Computed properties of VAlO3 (R32)

The starting structure is that of Al2O3 (R-3c), with half of the Al replaced by V in one ordered arrangement.

How was it computed?
Structure relaxed by PBEsol in the program Quantum ESPRESSO. Relaxed separately: the machine-learned potential MACE-MPA-0.

Computing times, on virtual CPUs of a shared server
Method | k-points | One run
PBEsol (Quantum ESPRESSO) | 8×8×8 | 1.9 min on 6 CPUs
MACE-MPA-0 | n/a | under 1 s on 1 CPU
One run is the wall time to compute the 10-atom cell from scratch, at fixed geometry with those k-points, plus any analysis of its bands, orbitals and charges, which differs between methods.

The density of states is a broadened average over interpolated bands, and can be 20% or more from the value at the Fermi level itself. PBEsol often misses the gap of magnetic compounds like this one. Bulk VAlO3 was computed with parallel spins. At its relaxed geometry under PBEsol, one antiparallel start ends about 130 meV per magnetic atom higher, and no other order was tried. The k-mesh alone can make changes of about 3% in the density of states, so its trend here is hardly resolved.

Where are the atoms?
The crystal is trigonal (R32). Its primitive cell in extended XYZ format, in Å:
10
Lattice="2.4593 4.3982 1.4199 0 4.3982 -2.8397 -2.4593 4.3982 1.4199" pbc="T T T"
O 1.665 4.398 0.044
O -1.451 6.597 0
O -0.87 4.398 1.42
O -0.795 4.398 -1.463
O 0.726 6.597 -1.257
O 0.726 6.597 1.257
Al 0 5.258 0
Al 0 7.936 0
V 0 11.888 0
V 0 1.307 0

What is known of its stability?
At 0 K, MACE-MPA-0 finds no imaginary vibration in a supercell of 80 atoms.

What does the calculation predict?
Property | PBEsol | MACE-MPA-0
Formation energy (eV/atom) | −2.663 | n/a
Spin moment per atom (μB) | 0.40 | n/a
Volume per atom (Å³) | 9.21 | 9.64
Bulk modulus (GPa) | n/a | 210
Density of states at E_F (states/eV per atom) | 0.50 | n/a

It has no band gap in PBEsol, and the states at the Fermi level are mainly V d.